Relaxed structures: TiWAl

Films of TiWAl with (001) faces were cut to different thicknesses. Each has the bulk's composition, and bare surfaces. Indices refer to the conventional cell of the ordered crystal (C2). On the tetragonal axes of the simpler crystal in which Ti and W aren't told apart, (001) is of the type {110}. The in-plane lattice was held at the bulk's, and all atoms relaxed.

The (001) surface of TiWAl (Fmm2), 7.0 Å film, relaxed in PBEsol (VASP):
9
Lattice="4.9443 -0.0006 0 -2.1497 4.0793 0 0 0 17.7402" pbc="T T F"
Al 0.359 1.494 6.348
Ti 2.921 2.844 6.468
W 2.756 0.152 6.697
W 3.856 0.733 8.87
Ti 1.556 2.127 8.87
Al -0.834 3.473 8.87
W 2.755 0.154 11.043
Ti 2.919 2.847 11.272
Al 0.358 1.497 11.393

The (001) surface of TiWAl (Fmm2), 14.0 Å film, relaxed in PBEsol (VASP):
18
Lattice="4.9443 -0.0006 0 -2.1497 4.0793 0 0 0 24.7217" pbc="T T F"
Al 0.357 1.494 6.312
Ti 2.938 2.855 6.451
W 2.767 0.158 6.726
Ti 1.585 2.146 8.771
W 3.877 0.748 8.883
Al -0.809 3.491 8.914
W 2.728 0.142 11.151
Al 0.342 1.491 11.186
Ti 2.851 2.813 11.245
Ti 3.926 0.773 13.476
Al -0.733 3.531 13.536
W 1.653 2.182 13.571
Al 0.266 1.45 15.808
W 2.803 2.787 15.838
Ti 2.659 0.106 15.951
W 1.689 2.205 17.996
Ti 4.01 0.822 18.271
Al -0.721 3.541 18.41

The (001) surface of TiWAl (Fmm2), 20.9 Å film, relaxed in PBEsol (VASP):
27
Lattice="4.9443 -0.0006 0 -2.1497 4.0793 0 0 0 31.7033" pbc="T T F"
Al 0.362 1.499 6.311
Ti 2.942 2.86 6.451
W 2.773 0.164 6.724
Ti 1.588 2.15 8.767
W 3.885 0.754 8.882
Al -0.803 3.496 8.911
W 2.735 0.148 11.151
Al 0.347 1.496 11.188
Ti 2.853 2.817 11.235
Ti 3.93 0.779 13.472
Al -0.741 3.529 13.515
W 1.66 2.188 13.585
Ti 2.671 0.116 15.852
Al 0.272 1.458 15.852
W 2.795 2.787 15.852
W 1.659 2.19 18.118
Ti 3.929 0.78 18.232
Al -0.741 3.531 18.189
Al 0.346 1.498 20.515
Ti 2.852 2.819 20.468
W 2.733 0.151 20.552
W 3.884 0.757 22.821
Al -0.804 3.498 22.792
Ti 1.587 2.153 22.936
W 2.768 0.173 24.979
Ti 2.938 2.868 25.253
Al 0.357 1.508 25.393
